Relaxed structures: LuBiO2

In LuBiO2, every Lu atom was replaced by Sc, La or Yb. Each began in the structure of LuBiO2, and the atoms and the lattice relaxed within its symmetry.

LuBiO2 (R-3m), relaxed in vdW-DF-C09 (SIESTA):
{"group": "R-3m", "cell": {"a": 3.422, "c": 20.77}, "sites": [["Bi", "3b", 0, 0, 0.5], ["Lu", "3a", 0, 0, 0], ["O", "6c", 0, 0, 0.3843]]}

ScBiO2 (R-3m), relaxed in PBEsol (VASP):
{"group": "R-3m", "cell": {"a": 3.278, "c": 20.326}, "sites": [["Bi", "3b", 0, 0, 0.5], ["O", "6c", 0, 0, 0.3828], ["Sc", "3a", 0, 0, 0]]}

LaBiO2 (R-3m), unstable to distortion according to a learned potential, relaxed in PBEsol (VASP):
{"group": "R-3m", "cell": {"a": 3.73, "c": 20.562}, "sites": [["Bi", "3b", 0, 0, 0.5], ["La", "3a", 0, 0, 0], ["O", "6c", 0, 0, 0.3855]]}

LaBiO2 (R-3m), unstable to distortion according to a learned potential, relaxed in vdW-DF-C09 (SIESTA):
{"group": "R-3m", "cell": {"a": 3.749, "c": 20.742}, "sites": [["Bi", "3b", 0, 0, 0.5], ["La", "3a", 0, 0, 0], ["O", "6c", 0, 0, 0.3854]]}

YbBiO2 (R-3m), relaxed in PBEsol (VASP):
{"group": "R-3m", "cell": {"a": 3.413, "c": 20.015}, "sites": [["Bi", "3b", 0, 0, 0.5], ["O", "6c", 0, 0, 0.3915], ["Yb", "3a", 0, 0, 0]]}

ScBiO2 (R-3m), held on the lattice of LuBiO2, relaxed in r2SCAN (VASP):
{"group": "R-3m", "cell": {"a": 3.434, "c": 20.714}, "sites": [["Bi", "3b", 0, 0, 0.5], ["O", "6c", 0, 0, 0.3816], ["Sc", "3a", 0, 0, 0]]}

ScBiO2 (R-3m), held on the lattice of LuBiO2, relaxed in PBEsol (VASP):
{"group": "R-3m", "cell": {"a": 3.413, "c": 20.625}, "sites": [["Bi", "3b", 0, 0, 0.5], ["O", "6c", 0, 0, 0.3814], ["Sc", "3a", 0, 0, 0]]}
